Relaxed structures: Pb2Ge5Si5

In Pb2Ge5Si5, one Pb atom in 6 (site 2 of 2) was replaced by Ga, Sb or Bi. All runs used one cell of 36 atoms, in which the atoms and the lattice relaxed.

Pb2Ge5Si5 (P3m1), relaxed in PBEsol:
{"group": "P3m1", "cell": {"a": 4.079, "c": 20.068}, "sites": [["Ge", "1a", 0, 0, 0.3908], ["Ge", "1a", 0, 0, 0.8614], ["Ge", "1b", "1/3", "2/3", 0.4306], ["Ge", "1b", "1/3", "2/3", 0.9011], ["Ge", "1c", "2/3", "1/3", 0.705], ["Pb", "1c", "2/3", "1/3", 0.0728], ["Pb", "1c", "2/3", "1/3", 0.2192], ["Si", "1a", 0, 0, 0.2719], ["Si", "1a", 0, 0, 0.7417], ["Si", "1b", "1/3", "2/3", 0.0201], ["Si", "1b", "1/3", "2/3", 0.5507], ["Si", "1c", "2/3", "1/3", 0.5847]]}

Ga substituting for Pb (site 2 of 2) in Pb2Ge5Si5 (P3m1), 1 in 6, relaxed in PBEsol:
{"group": "P31m", "cell": {"a": 6.997, "c": 20.029}, "sites": [["Ga", "1a", 0, 0, 0.9343], ["Ge", "1a", 0, 0, 0.294], ["Ge", "2b", "1/3", "2/3", 0.294], ["Ge", "3c", 0, 0.3331, 0.0951], ["Ge", "3c", 0, 0.3347, 0.57], ["Ge", "3c", 0, 0.6668, 0.1363], ["Ge", "3c", 0, 0.669, 0.6112], ["Pb", "1a", 0, 0, 0.7984], ["Pb", "2b", "1/3", "2/3", 0.7815], ["Pb", "2b", "1/3", "2/3", 0.9276], ["Si", "1a", 0, 0, 0.4148], ["Si", "2b", "1/3", "2/3", 0.4144], ["Si", "3c", 0, 0.3134, 0.9759], ["Si", "3c", 0, 0.3341, 0.4498], ["Si", "3c", 0, 0.6662, 0.2562], ["Si", "3c", 0, 0.6811, 0.7301]]}

Ga substituting for Pb (site 2 of 2) in Pb2Ge5Si5 (P3m1), 1 in 6, relaxed in r2SCAN:
{"group": "P31m", "cell": {"a": 7.007, "c": 20.072}, "sites": [["Ga", "1a", 0, 0, 0.9346], ["Ge", "1a", 0, 0, 0.2939], ["Ge", "2b", "1/3", "2/3", 0.2939], ["Ge", "3c", 0, 0.3328, 0.0951], ["Ge", "3c", 0, 0.3345, 0.5701], ["Ge", "3c", 0, 0.6665, 0.1363], ["Ge", "3c", 0, 0.6688, 0.6113], ["Pb", "1a", 0, 0, 0.7978], ["Pb", "2b", "1/3", "2/3", 0.7815], ["Pb", "2b", "1/3", "2/3", 0.9279], ["Si", "1a", 0, 0, 0.4145], ["Si", "2b", "1/3", "2/3", 0.4142], ["Si", "3c", 0, 0.3134, 0.9761], ["Si", "3c", 0, 0.334, 0.45], ["Si", "3c", 0, 0.6662, 0.2559], ["Si", "3c", 0, 0.68, 0.73]]}

Sb substituting for Pb (site 2 of 2) in Pb2Ge5Si5 (P3m1), 1 in 6, relaxed in PBEsol:
{"group": "P31m", "cell": {"a": 7.042, "c": 20.201}, "sites": [["Ge", "1a", 0, 0, 0.2952], ["Ge", "2b", "1/3", "2/3", 0.2955], ["Ge", "3c", 0, 0.3321, 0.1003], ["Ge", "3c", 0, 0.3331, 0.5685], ["Ge", "3c", 0, 0.666, 0.1397], ["Ge", "3c", 0, 0.6668, 0.6083], ["Pb", "1a", 0, 0, 0.7797], ["Pb", "2b", "1/3", "2/3", 0.7791], ["Pb", "2b", "1/3", "2/3", 0.926], ["Sb", "1a", 0, 0, 0.9314], ["Si", "1a", 0, 0, 0.4146], ["Si", "2b", "1/3", "2/3", 0.415], ["Si", "3c", 0, 0.3303, 0.9819], ["Si", "3c", 0, 0.333, 0.4489], ["Si", "3c", 0, 0.6665, 0.2588], ["Si", "3c", 0, 0.6666, 0.7264]]}

Sb substituting for Pb (site 2 of 2) in Pb2Ge5Si5 (P3m1), 1 in 6, relaxed in r2SCAN:
{"group": "P31m", "cell": {"a": 7.059, "c": 20.239}, "sites": [["Ge", "1a", 0, 0, 0.2952], ["Ge", "2b", "1/3", "2/3", 0.2955], ["Ge", "3c", 0, 0.3323, 0.1], ["Ge", "3c", 0, 0.3329, 0.5688], ["Ge", "3c", 0, 0.6662, 0.1395], ["Ge", "3c", 0, 0.6666, 0.6087], ["Pb", "1a", 0, 0, 0.7785], ["Pb", "2b", "1/3", "2/3", 0.7787], ["Pb", "2b", "1/3", "2/3", 0.9261], ["Sb", "1a", 0, 0, 0.9317], ["Si", "1a", 0, 0, 0.4145], ["Si", "2b", "1/3", "2/3", 0.4149], ["Si", "3c", 0, 0.33, 0.9818], ["Si", "3c", 0, 0.3329, 0.4494], ["Si", "3c", 0, 0.6661, 0.7267], ["Si", "3c", 0, 0.6665, 0.2585]]}

Bi substituting for Pb (site 2 of 2) in Pb2Ge5Si5 (P3m1), 1 in 6, relaxed in PBEsol:
{"group": "P31m", "cell": {"a": 7.054, "c": 20.251}, "sites": [["Bi", "1a", 0, 0, 0.9264], ["Ge", "1a", 0, 0, 0.2954], ["Ge", "2b", "1/3", "2/3", 0.2958], ["Ge", "3c", 0, 0.3322, 0.5681], ["Ge", "3c", 0, 0.3326, 0.1011], ["Ge", "3c", 0, 0.6653, 0.6077], ["Ge", "3c", 0, 0.6661, 0.1404], ["Pb", "1a", 0, 0, 0.7728], ["Pb", "2b", "1/3", "2/3", 0.7806], ["Pb", "2b", "1/3", "2/3", 0.9276], ["Si", "1a", 0, 0, 0.4145], ["Si", "2b", "1/3", "2/3", 0.4151], ["Si", "3c", 0, 0.3326, 0.4488], ["Si", "3c", 0, 0.3342, 0.9832], ["Si", "3c", 0, 0.6612, 0.7256], ["Si", "3c", 0, 0.6666, 0.2593]]}

Bi substituting for Pb (site 2 of 2) in Pb2Ge5Si5 (P3m1), 1 in 6, relaxed in r2SCAN:
{"group": "P31m", "cell": {"a": 7.071, "c": 20.298}, "sites": [["Bi", "1a", 0, 0, 0.9272], ["Ge", "1a", 0, 0, 0.2955], ["Ge", "2b", "1/3", "2/3", 0.2958], ["Ge", "3c", 0, 0.3322, 0.5683], ["Ge", "3c", 0, 0.3329, 0.1009], ["Ge", "3c", 0, 0.6653, 0.608], ["Ge", "3c", 0, 0.6663, 0.1403], ["Pb", "1a", 0, 0, 0.7726], ["Pb", "2b", "1/3", "2/3", 0.7799], ["Pb", "2b", "1/3", "2/3", 0.9276], ["Si", "1a", 0, 0, 0.4144], ["Si", "2b", "1/3", "2/3", 0.4149], ["Si", "3c", 0, 0.3326, 0.4493], ["Si", "3c", 0, 0.3345, 0.9832], ["Si", "3c", 0, 0.6618, 0.7257], ["Si", "3c", 0, 0.6667, 0.2589]]}
